Relaxed structures: FeAu2In

A uniaxial stress strained FeAu2In along [100]. Positive strain is tensile. The atoms and the rest of the lattice relaxed, so that the only stress is the imposed one.

FeAu2In (Pmmm), -1.5% uniaxial strain along [100], spin-polarized, relaxed in PBEsol:
{"group": "Pmmm", "cell": {"a": 3.932, "b": 4.08, "c": 4.119}, "sites": [["Au", "1f", 0.5, 0.5, 0], ["Au", "1g", 0, 0.5, 0.5], ["Fe", "1a", 0, 0, 0], ["In", "1d", 0.5, 0, 0.5]]}

FeAu2In (Pmmm), -1.5% uniaxial strain along [100], spin-polarized, relaxed in r2SCAN:
{"group": "Pmmm", "cell": {"a": 4.037, "b": 4.045, "c": 4.2}, "sites": [["Au", "1d", 0.5, 0, 0.5], ["Au", "1f", 0.5, 0.5, 0], ["Fe", "1a", 0, 0, 0], ["In", "1g", 0, 0.5, 0.5]]}

FeAu2In (Pmmm), +1.5% uniaxial strain along [100], spin-polarized, relaxed in PBEsol:
{"group": "Pmmm", "cell": {"a": 4.01, "b": 4.052, "c": 4.092}, "sites": [["Au", "1d", 0.5, 0, 0.5], ["Au", "1f", 0.5, 0.5, 0], ["Fe", "1a", 0, 0, 0], ["In", "1g", 0, 0.5, 0.5]]}

FeAu2In (Pmmm), +1.5% uniaxial strain along [100], spin-polarized, relaxed in r2SCAN:
{"group": "Pmmm", "cell": {"a": 3.952, "b": 4.169, "c": 4.193}, "sites": [["Au", "1d", 0.5, 0, 0.5], ["Au", "1f", 0.5, 0.5, 0], ["Fe", "1a", 0, 0, 0], ["In", "1g", 0, 0.5, 0.5]]}

FeAu2In (Pmmm), +1.5% uniaxial strain along [100], spin-polarized, relaxed in HSE06:
{"group": "Pmmm", "cell": {"a": 4.065, "b": 4.096, "c": 4.231}, "sites": [["Au", "1d", 0.5, 0, 0.5], ["Au", "1f", 0.5, 0.5, 0], ["Fe", "1a", 0, 0, 0], ["In", "1g", 0, 0.5, 0.5]]}

FeAu2In (Pmmm), +1.5% uniaxial strain along [100], spin-polarized, relaxed in HSE03 (doubtful: it relaxed to a cell whose proportions differ from the given one's by over 8%):
{"group": "Pmmm", "cell": {"a": 3.801, "b": 4.249, "c": 4.423}, "sites": [["Au", "1d", 0.5, 0, 0.5], ["Au", "1f", 0.5, 0.5, 0], ["Fe", "1a", 0, 0, 0], ["In", "1g", 0, 0.5, 0.5]]}

FeAu2In (Pmmm), +3% uniaxial strain along [100], spin-polarized, relaxed in PBEsol (doubtful):
{"group": "Pmmm", "cell": {"a": 3.969, "b": 4.089, "c": 4.112}, "sites": [["Au", "1d", 0.5, 0, 0.5], ["Au", "1f", 0.5, 0.5, 0], ["Fe", "1a", 0, 0, 0], ["In", "1g", 0, 0.5, 0.5]]}

FeAu2In (Pmmm), +3% uniaxial strain along [100], spin-polarized, relaxed in r2SCAN:
{"group": "Pmmm", "cell": {"a": 3.918, "b": 4.188, "c": 4.23}, "sites": [["Au", "1d", 0.5, 0, 0.5], ["Au", "1f", 0.5, 0.5, 0], ["Fe", "1a", 0, 0, 0], ["In", "1g", 0, 0.5, 0.5]]}

FeAu2In (Pmmm), +3% uniaxial strain along [100], spin-polarized, relaxed in HSE06:
{"group": "Pmmm", "cell": {"a": 3.891, "b": 4.239, "c": 4.293}, "sites": [["Au", "1d", 0.5, 0, 0.5], ["Au", "1f", 0.5, 0.5, 0], ["Fe", "1a", 0, 0, 0], ["In", "1g", 0, 0.5, 0.5]]}

FeAu2In (Pmmm), +3% uniaxial strain along [100], spin-polarized, relaxed in HSE03:
{"group": "Pmmm", "cell": {"a": 3.885, "b": 4.248, "c": 4.312}, "sites": [["Au", "1d", 0.5, 0, 0.5], ["Au", "1f", 0.5, 0.5, 0], ["Fe", "1a", 0, 0, 0], ["In", "1g", 0, 0.5, 0.5]]}

FeAu2In (Pmmm), +3% uniaxial strain along [100], other dimensions held, spin-polarized, relaxed in PBEsol:
{"group": "Pmmm", "cell": {"a": 4.045, "b": 4.103, "c": 4.112}, "sites": [["Au", "1d", 0.5, 0, 0.5], ["Au", "1f", 0.5, 0.5, 0], ["Fe", "1a", 0, 0, 0], ["In", "1g", 0, 0.5, 0.5]]}
